Hexagonal Hf2SiB6 from first principles

This crystal was built from Hf2AlB6 (P6/mmm) by replacing Al by Si.

Method
We optimised the atoms and lattice with plane-wave r2SCAN in our DFT code, keeping the symmetry. For comparison we relaxed it with the hybrid HSE06 (our DFT code), PBEsol (our DFT code) and LDA+SOC (VASP).

Computing times, on virtual CPUs of a shared AMD EPYC server
Method | k-points | One run
r2SCAN (our DFT code) | 7×7×9 | 26 s on 1 CPU
PBEsol (our DFT code) | 7×7×9 | 15 s on 1 CPU
LDA+SOC (VASP) | 7×7×9 | not given
TM (VASP) | 7×7×9 | not given
MS2 (GPAW) | 7×7×9 | not given
HSE06 (our DFT code) | 7×7×9 | 43 s on 4 CPUs
RPA@r2SCAN (VASP) | n/a | not given
One run is the wall time to compute the 9-atom cell from scratch, at fixed geometry with those k-points, plus any analysis of its bands, orbitals and charges, which differs between methods. The RPA's time for a cell covers about twenty starts of its program, on the primitive cell and several k-meshes, which count as one run.

A machine-learned potential finds that this structure, once disturbed, distorts and gains at least 18 meV per atom. HSE06 tends to make a metal's bands too wide and its moments too large, so a GGA is often nearer to measurement. The density of states is a broadened average over interpolated bands, and can be 20% or more from the value at the Fermi level itself.

Structure
The crystal is hexagonal (P6/mmm). Its primitive cell in POSCAR format:
Hf2SiB6
1.0
5.2979 0 0
-2.649 4.5882 0
0 0 3.5857
B Si Hf
6 1 2
Direct
0.3335 0 0.5
0.6665 0 0.5
0.3335 0.3335 0.5
0.6665 0.6665 0.5
0 0.3335 0.5
0 0.6665 0.5
0 0 0
0.3333 0.6667 0
0.6667 0.3333 0

Stability
At 0 K, PBEsol finds it unstable, with imaginary vibration at the zone centre (down to 191i cm⁻¹). The RPA's numerical error is about 5 meV per atom in a crystal with a clear gap and 15 in one without, or at times three times that, so it doesn't resolve smaller differences. In RPA@r2SCAN (VASP), at the r2SCAN geometry, this crystal's formation energy from the elements is −0.351 eV/atom.

Properties
Formation energy (eV/atom): r2SCAN gives −0.370, HSE06 gives −0.385, PBEsol gives −0.440, LDA+SOC gives −0.443
Volume per atom (Å³): r2SCAN gives 9.68, HSE06 gives 9.69, PBEsol gives 9.54, LDA+SOC gives 9.35
Bulk modulus (GPa): HSE06 gives 199, PBEsol gives 202
Density of states at E_F (states/eV per atom): r2SCAN gives 0.18, HSE06 gives 0.16, PBEsol gives 0.20, LDA+SOC gives 0.20
Shear modulus (GPa): HSE06 gives 171, PBEsol gives 163
Debye temperature from elasticity (K): HSE06 gives 686, PBEsol gives 669
Highest phonon at Γ (cm⁻¹): HSE06 gives 915, PBEsol gives 895

It has no band gap in r2SCAN, and the states at the Fermi level are mainly Hf d and B p. It has none in HSE06 either.